Relaxed structures: Cd3Zn3TeS2Se3

Films of Cd3Zn3TeS2Se3 with (10-10) faces were cut to different thicknesses. Each has the bulk's composition, and bare surfaces. Indices refer to the conventional cell of the ordered crystal (P31m). On the hexagonal axes of the simpler crystal in which Te and S aren't told apart, (10-10) is of the type {11-20}. The in-plane lattice was held at the bulk's, and all atoms relaxed.

The (10-10) surface of Cd3Zn3TeS2Se3 (P31m), 6.3 Å film, relaxed in PBE:
12
Lattice="7.2599 0 0 0 6.906 0 0 0 17.5334" pbc="T T F"
S 4.986 4.536 6.521
Se 2.327 0.771 6.575
Cd 2.898 3.267 6.877
Zn 4.431 6.645 7.153
Zn 1.256 0.287 8.767
Se 5.962 0.872 8.767
Cd 5.829 3.606 8.767
Te 1.225 4.505 8.767
Zn 4.431 6.645 10.38
Cd 2.898 3.267 10.656
Se 2.327 0.771 10.959
S 4.986 4.536 11.012

The (10-10) surface of Cd3Zn3TeS2Se3 (P31m), 12.6 Å film, relaxed in PBE:
24
Lattice="7.2599 0 0 0 6.906 0 0 0 23.8207" pbc="T T F"
S 4.968 4.511 6.451
Se 2.367 0.722 6.639
Cd 2.917 3.221 6.903
Zn 4.454 6.577 7.246
Cd 5.848 3.509 8.618
Te 1.212 4.462 8.73
Zn 1.223 0.221 8.773
Se 5.985 0.818 8.821
S 4.843 4.487 10.797
Se 2.43 0.817 10.919
Zn 4.822 6.858 10.901
Cd 2.492 3.507 11.054
Cd 6.122 3.507 12.767
Se 6.06 0.817 12.902
Zn 1.192 6.858 12.92
S 1.213 4.487 13.023
Zn 4.853 0.221 15.048
Se 2.355 0.818 15
Te 4.842 4.462 15.091
Cd 2.218 3.509 15.202
Zn 0.824 6.577 16.574
Cd 6.547 3.221 16.917
Se 5.997 0.722 17.182
S 1.338 4.511 17.37

The (10-10) surface of Cd3Zn3TeS2Se3 (P31m), 18.9 Å film, relaxed in PBE:
36
Lattice="7.2599 0 0 0 6.906 0 0 0 30.1079" pbc="T T F"
S 4.991 4.508 6.445
Se 2.384 0.712 6.664
Cd 2.942 3.212 6.881
Zn 4.473 6.564 7.263
Cd 5.86 3.493 8.613
Te 1.219 4.455 8.688
Zn 1.239 0.213 8.801
Se 5.997 0.805 8.848
S 4.846 4.473 10.785
Zn 4.826 6.843 10.925
Se 2.433 0.798 10.956
Cd 2.498 3.486 10.998
Cd 6.113 3.471 12.752
Se 6.059 0.794 12.941
S 1.189 4.473 12.944
Zn 1.187 6.838 12.975
Zn 4.807 0.172 15.054
Se 2.344 0.788 15.054
Cd 2.196 3.464 15.054
Te 4.824 4.432 15.054
Zn 1.187 6.838 17.133
Se 6.059 0.794 17.167
S 1.189 4.473 17.164
Cd 6.113 3.471 17.356
Cd 2.498 3.486 19.11
Se 2.433 0.798 19.152
Zn 4.826 6.843 19.183
S 4.846 4.473 19.323
Zn 1.239 0.213 21.306
Se 5.997 0.805 21.26
Te 1.219 4.455 21.42
Cd 5.86 3.493 21.495
Zn 4.473 6.564 22.845
Cd 2.942 3.212 23.227
Se 2.384 0.712 23.444
S 4.991 4.508 23.663
